Relaxed structures: MgBe3Se4

Biaxial strain was applied to MgBe3Se4 in the (001) plane. Positive strain is tensile. The atoms and the rest of the lattice relaxed, so that the only stress is the imposed one.

MgBe3Se4 (P-43m), relaxed in HSE06 (VASP):
{"group": "P-43m", "cell": {"a": 5.356}, "sites": [["Be", "3c", 0, 0.5, 0.5], ["Mg", "1a", 0, 0, 0], ["Se", "4e", 0.2671, 0.2671, 0.2671]]}

MgBe3Se4 (P-43m), relaxed in rSCAN (VASP):
{"group": "P-43m", "cell": {"a": 5.364}, "sites": [["Be", "3c", 0, 0.5, 0.5], ["Mg", "1a", 0, 0, 0], ["Se", "4e", 0.2666, 0.2666, 0.2666]]}

MgBe3Se4 (P-43m), relaxed in B1WC (VASP):
{"group": "P-43m", "cell": {"a": 5.33}, "sites": [["Be", "3c", 0, 0.5, 0.5], ["Mg", "1a", 0, 0, 0], ["Se", "4e", 0.2674, 0.2674, 0.2674]]}

MgBe3Se4 (P-43m), -3% biaxial strain in the (001) plane, relaxed in HSE06 (VASP):
{"group": "P-42m", "cell": {"a": 5.195, "c": 5.505}, "sites": [["Be", "1d", 0.5, 0.5, 0], ["Be", "2f", 0, 0.5, 0.5], ["Mg", "1a", 0, 0, 0], ["Se", "4n", 0.2669, 0.2669, 0.2679]]}

MgBe3Se4 (P-43m), -3% biaxial strain in the (001) plane, relaxed in PBEsol (VASP):
{"group": "P-42m", "cell": {"a": 5.186, "c": 5.505}, "sites": [["Be", "1d", 0.5, 0.5, 0], ["Be", "2f", 0, 0.5, 0.5], ["Mg", "1a", 0, 0, 0], ["Se", "4n", 0.2675, 0.2675, 0.2684]]}

MgBe3Se4 (P-43m), -3% biaxial strain in the (001) plane, relaxed in r2SCAN (VASP):
{"group": "P-42m", "cell": {"a": 5.211, "c": 5.524}, "sites": [["Be", "1d", 0.5, 0.5, 0], ["Be", "2f", 0, 0.5, 0.5], ["Mg", "1a", 0, 0, 0], ["Se", "4n", 0.2663, 0.2663, 0.2672]]}

MgBe3Se4 (P-43m), -3% biaxial strain in the (001) plane, relaxed in rSCAN (VASP):
{"group": "P-42m", "cell": {"a": 5.203, "c": 5.514}, "sites": [["Be", "1d", 0.5, 0.5, 0], ["Be", "2f", 0, 0.5, 0.5], ["Mg", "1a", 0, 0, 0], ["Se", "4n", 0.2664, 0.2664, 0.2674]]}

MgBe3Se4 (P-43m), -3% biaxial strain in the (001) plane, relaxed in B1WC (VASP):
{"group": "P-42m", "cell": {"a": 5.171, "c": 5.488}, "sites": [["Be", "1d", 0.5, 0.5, 0], ["Be", "2f", 0, 0.5, 0.5], ["Mg", "1a", 0, 0, 0], ["Se", "4n", 0.2672, 0.2672, 0.2681]]}

MgBe3Se4 (P-43m), -1.5% biaxial strain in the (001) plane, relaxed in HSE06 (VASP):
{"group": "P-42m", "cell": {"a": 5.275, "c": 5.431}, "sites": [["Be", "1d", 0.5, 0.5, 0], ["Be", "2f", 0, 0.5, 0.5], ["Mg", "1a", 0, 0, 0], ["Se", "4n", 0.267, 0.267, 0.2675]]}

MgBe3Se4 (P-43m), -1.5% biaxial strain in the (001) plane, relaxed in PBEsol (VASP):
{"group": "P-42m", "cell": {"a": 5.266, "c": 5.427}, "sites": [["Be", "1d", 0.5, 0.5, 0], ["Be", "2f", 0, 0.5, 0.5], ["Mg", "1a", 0, 0, 0], ["Se", "4n", 0.2676, 0.2676, 0.2681]]}

MgBe3Se4 (P-43m), -1.5% biaxial strain in the (001) plane, relaxed in r2SCAN (VASP):
{"group": "P-42m", "cell": {"a": 5.292, "c": 5.45}, "sites": [["Be", "1d", 0.5, 0.5, 0], ["Be", "2f", 0, 0.5, 0.5], ["Mg", "1a", 0, 0, 0], ["Se", "4n", 0.2665, 0.2665, 0.2669]]}

MgBe3Se4 (P-43m), -1.5% biaxial strain in the (001) plane, relaxed in rSCAN (VASP):
{"group": "P-42m", "cell": {"a": 5.284, "c": 5.44}, "sites": [["Be", "1d", 0.5, 0.5, 0], ["Be", "2f", 0, 0.5, 0.5], ["Mg", "1a", 0, 0, 0], ["Se", "4n", 0.2665, 0.2665, 0.267]]}

MgBe3Se4 (P-43m), -1.5% biaxial strain in the (001) plane, relaxed in B1WC (VASP):
{"group": "P-42m", "cell": {"a": 5.251, "c": 5.41}, "sites": [["Be", "1d", 0.5, 0.5, 0], ["Be", "2f", 0, 0.5, 0.5], ["Mg", "1a", 0, 0, 0], ["Se", "4n", 0.2673, 0.2673, 0.2678]]}

MgBe3Se4 (P-43m), +1.5% biaxial strain in the (001) plane, relaxed in HSE06 (VASP):
{"group": "P-42m", "cell": {"a": 5.436, "c": 5.277}, "sites": [["Be", "1d", 0.5, 0.5, 0], ["Be", "2f", 0, 0.5, 0.5], ["Mg", "1a", 0, 0, 0], ["Se", "4n", 0.2672, 0.2672, 0.2667]]}

MgBe3Se4 (P-43m), +1.5% biaxial strain in the (001) plane, relaxed in PBEsol (VASP):
{"group": "P-42m", "cell": {"a": 5.426, "c": 5.263}, "sites": [["Be", "1d", 0.5, 0.5, 0], ["Be", "2f", 0, 0.5, 0.5], ["Mg", "1a", 0, 0, 0], ["Se", "4n", 0.2678, 0.2678, 0.2674]]}

MgBe3Se4 (P-43m), +1.5% biaxial strain in the (001) plane, relaxed in r2SCAN (VASP):
{"group": "P-42m", "cell": {"a": 5.453, "c": 5.292}, "sites": [["Be", "1d", 0.5, 0.5, 0], ["Be", "2f", 0, 0.5, 0.5], ["Mg", "1a", 0, 0, 0], ["Se", "4n", 0.2666, 0.2666, 0.2662]]}

MgBe3Se4 (P-43m), +1.5% biaxial strain in the (001) plane, relaxed in rSCAN (VASP):
{"group": "P-42m", "cell": {"a": 5.444, "c": 5.285}, "sites": [["Be", "1d", 0.5, 0.5, 0], ["Be", "2f", 0, 0.5, 0.5], ["Mg", "1a", 0, 0, 0], ["Se", "4n", 0.2666, 0.2666, 0.2662]]}

MgBe3Se4 (P-43m), +1.5% biaxial strain in the (001) plane, relaxed in B1WC (VASP):
{"group": "P-42m", "cell": {"a": 5.41, "c": 5.247}, "sites": [["Be", "1d", 0.5, 0.5, 0], ["Be", "2f", 0, 0.5, 0.5], ["Mg", "1a", 0, 0, 0], ["Se", "4n", 0.2675, 0.2675, 0.267]]}

MgBe3Se4 (P-43m), +3% biaxial strain in the (001) plane, relaxed in HSE06 (VASP):
{"group": "P-42m", "cell": {"a": 5.516, "c": 5.196}, "sites": [["Be", "1d", 0.5, 0.5, 0], ["Be", "2f", 0, 0.5, 0.5], ["Mg", "1a", 0, 0, 0], ["Se", "4n", 0.2672, 0.2672, 0.2664]]}

MgBe3Se4 (P-43m), +3% biaxial strain in the (001) plane, relaxed in PBEsol (VASP):
{"group": "P-42m", "cell": {"a": 5.507, "c": 5.176}, "sites": [["Be", "1d", 0.5, 0.5, 0], ["Be", "2f", 0, 0.5, 0.5], ["Mg", "1a", 0, 0, 0], ["Se", "4n", 0.2678, 0.2678, 0.2671]]}

MgBe3Se4 (P-43m), +3% biaxial strain in the (001) plane, relaxed in r2SCAN (VASP):
{"group": "P-42m", "cell": {"a": 5.533, "c": 5.209}, "sites": [["Be", "1d", 0.5, 0.5, 0], ["Be", "2f", 0, 0.5, 0.5], ["Mg", "1a", 0, 0, 0], ["Se", "4n", 0.2666, 0.2666, 0.2659]]}

MgBe3Se4 (P-43m), +3% biaxial strain in the (001) plane, relaxed in rSCAN (VASP):
{"group": "P-42m", "cell": {"a": 5.525, "c": 5.203}, "sites": [["Be", "1d", 0.5, 0.5, 0], ["Be", "2f", 0, 0.5, 0.5], ["Mg", "1a", 0, 0, 0], ["Se", "4n", 0.2667, 0.2667, 0.2659]]}

MgBe3Se4 (P-43m), +3% biaxial strain in the (001) plane, relaxed in B1WC (VASP):
{"group": "P-42m", "cell": {"a": 5.49, "c": 5.161}, "sites": [["Be", "1d", 0.5, 0.5, 0], ["Be", "2f", 0, 0.5, 0.5], ["Mg", "1a", 0, 0, 0], ["Se", "4n", 0.2675, 0.2675, 0.2667]]}

MgBe3Se4 (P-43m), +3% biaxial strain in the (001) plane, other dimensions held, relaxed in HSE06 (VASP):
{"group": "P-42m", "cell": {"a": 5.516, "c": 5.356}, "sites": [["Be", "1d", 0.5, 0.5, 0], ["Be", "2f", 0, 0.5, 0.5], ["Mg", "1a", 0, 0, 0], ["Se", "4n", 0.2669, 0.2669, 0.2665]]}

MgBe3Se4 (P-43m), +3% biaxial strain in the (001) plane, other dimensions held, relaxed in PBEsol (VASP):
{"group": "P-42m", "cell": {"a": 5.507, "c": 5.346}, "sites": [["Be", "1d", 0.5, 0.5, 0], ["Be", "2f", 0, 0.5, 0.5], ["Mg", "1a", 0, 0, 0], ["Se", "4n", 0.2676, 0.2676, 0.2672]]}

MgBe3Se4 (P-43m), +3% biaxial strain in the (001) plane, other dimensions held, relaxed in r2SCAN (VASP):
{"group": "P-42m", "cell": {"a": 5.533, "c": 5.372}, "sites": [["Be", "1d", 0.5, 0.5, 0], ["Be", "2f", 0, 0.5, 0.5], ["Mg", "1a", 0, 0, 0], ["Se", "4n", 0.2664, 0.2664, 0.266]]}

MgBe3Se4 (P-43m), +3% biaxial strain in the (001) plane, other dimensions held, relaxed in rSCAN (VASP):
{"group": "P-42m", "cell": {"a": 5.525, "c": 5.364}, "sites": [["Be", "1d", 0.5, 0.5, 0], ["Be", "2f", 0, 0.5, 0.5], ["Mg", "1a", 0, 0, 0], ["Se", "4n", 0.2664, 0.2664, 0.266]]}

MgBe3Se4 (P-43m), +3% biaxial strain in the (001) plane, other dimensions held, relaxed in B1WC (VASP):
{"group": "P-42m", "cell": {"a": 5.49, "c": 5.33}, "sites": [["Be", "1d", 0.5, 0.5, 0], ["Be", "2f", 0, 0.5, 0.5], ["Mg", "1a", 0, 0, 0], ["Se", "4n", 0.2673, 0.2673, 0.2668]]}
